Relaxed structures: Pt2Al3

In strained Pt2Al3, one Al atom in 27 (11-fold site) was replaced by Ga, Cd or Sn. All runs used one cell of 45 atoms, in which the atoms and the lattice normal to the strained plane relaxed.

Ga substituting for Al (11-fold site) in Pt2Al3 (P-3m1), under -0.8% of biaxial strain in the (0001) plane, 1 in 27, relaxed in PBEsol:
{"group": "R3m", "cell": {"a": 12.521, "c": 15.636}, "sites": [["Al", "3a", 0, 0, 0.4374], ["Al", "3a", 0, 0, 0.7707], ["Al", "9b", 0.1108, 0.5554, 0.555], ["Al", "9b", 0.111, 0.5555, 0.8894], ["Al", "9b", 0.111, 0.2221, 0.5555], ["Al", "9b", 0.2221, 0.4442, 0.007], ["Al", "9b", 0.2222, 0.4444, 0.6738], ["Al", "9b", 0.2222, 0.1111, 0.6738], ["Al", "18c", 0, 0.3334, 0.1042], ["Ga", "3a", 0, 0, 0.1028], ["Pt", "3a", 0, 0, 0.2776], ["Pt", "3a", 0, 0, 0.6107], ["Pt", "3a", 0, 0, 0.9421], ["Pt", "9b", 0.2217, 0.4433, 0.834], ["Pt", "9b", 0.2221, 0.4441, 0.5004], ["Pt", "9b", 0.2222, 0.4444, 0.1671], ["Pt", "18c", 0.0001, 0.3335, 0.2776]]}

Cd substituting for Al (11-fold site) in Pt2Al3 (P-3m1), under -0.8% of biaxial strain in the (0001) plane, 1 in 27, relaxed in PBEsol:
{"group": "R3m", "cell": {"a": 12.521, "c": 15.734}, "sites": [["Al", "3a", 0, 0, 0.4383], ["Al", "3a", 0, 0, 0.7688], ["Al", "9b", 0.1102, 0.2204, 0.222], ["Al", "9b", 0.1104, 0.2208, 0.8899], ["Al", "9b", 0.1111, 0.5555, 0.2223], ["Al", "9b", 0.2218, 0.4436, 0.6737], ["Al", "9b", 0.2219, 0.4438, 0.34], ["Al", "9b", 0.222, 0.4441, 0.0076], ["Al", "18c", 0.0004, 0.3334, 0.4375], ["Cd", "3a", 0, 0, 0.101], ["Pt", "3a", 0, 0, 0.2803], ["Pt", "3a", 0, 0, 0.6102], ["Pt", "3a", 0, 0, 0.9335], ["Pt", "9b", 0.2175, 0.435, 0.8359], ["Pt", "9b", 0.2211, 0.4423, 0.499], ["Pt", "9b", 0.2217, 0.4435, 0.1674], ["Pt", "18c", 0.0003, 0.334, 0.2782]]}

Sn substituting for Al (11-fold site) in Pt2Al3 (P-3m1), under -0.8% of biaxial strain in the (0001) plane, 1 in 27, relaxed in PBEsol:
{"group": "R3m", "cell": {"a": 12.521, "c": 15.724}, "sites": [["Al", "3a", 0, 0, 0.439], ["Al", "3a", 0, 0, 0.7693], ["Al", "9b", 0.1104, 0.5552, 0.8936], ["Al", "9b", 0.1108, 0.2216, 0.554], ["Al", "9b", 0.1109, 0.2217, 0.8883], ["Al", "9b", 0.2183, 0.4366, 0.672], ["Al", "9b", 0.2215, 0.443, 0.0078], ["Al", "9b", 0.2216, 0.1108, 0.6735], ["Al", "18c", 0.0005, 0.3344, 0.1042], ["Pt", "3a", 0, 0, 0.2813], ["Pt", "3a", 0, 0, 0.6106], ["Pt", "3a", 0, 0, 0.9363], ["Pt", "9b", 0.22, 0.44, 0.8345], ["Pt", "9b", 0.2216, 0.4432, 0.4995], ["Pt", "9b", 0.2218, 0.4436, 0.1672], ["Pt", "18c", 0.0001, 0.3333, 0.611], ["Sn", "3a", 0, 0, 0.101]]}
